Relaxed structures: Ag5CuSn2

In Ag5CuSn2, every Sn atom was replaced by Ge, In or Bi. Each began in the structure of Ag5CuSn2, and the atoms and the lattice relaxed within its symmetry.

Ag5CuIn2 (Pmm2), relaxed in PBEsol (VASP):
{"group": "Pmm2", "cell": {"a": 4.678, "b": 5.772, "c": 5.062}, "sites": [["Ag", "1b", 0, 0.5, 0.3262], ["Ag", "2g", 0, 0.2452, 0.8347], ["Ag", "2h", 0.5, 0.244, 0.1607], ["Cu", "1c", 0.5, 0, 0.6705], ["In", "1a", 0, 0, 0.3482], ["In", "1d", 0.5, 0.5, 0.6642]]}

Ag5CuBi2 (Pmm2), relaxed in PBEsol (VASP):
{"group": "Pmm2", "cell": {"a": 4.623, "b": 5.78, "c": 5.762}, "sites": [["Ag", "1b", 0, 0.5, 0.2737], ["Ag", "2g", 0, 0.2438, 0.852], ["Ag", "2h", 0.5, 0.2469, 0.1349], ["Bi", "1a", 0, 0, 0.3847], ["Bi", "1d", 0.5, 0.5, 0.6311], ["Cu", "1c", 0.5, 0, 0.7368]]}

Ag5CuGe2 (Pmm2), held on the lattice of Ag5CuSn2, relaxed in PBEsol (VASP):
{"group": "Pmm2", "cell": {"a": 4.712, "b": 5.822, "c": 5.099}, "sites": [["Ag", "1b", 0, 0.5, 0.3306], ["Ag", "2g", 0, 0.2464, 0.8303], ["Ag", "2h", 0.5, 0.2431, 0.1634], ["Cu", "1c", 0.5, 0, 0.6529], ["Ge", "1a", 0, 0, 0.3546], ["Ge", "1d", 0.5, 0.5, 0.6747]]}
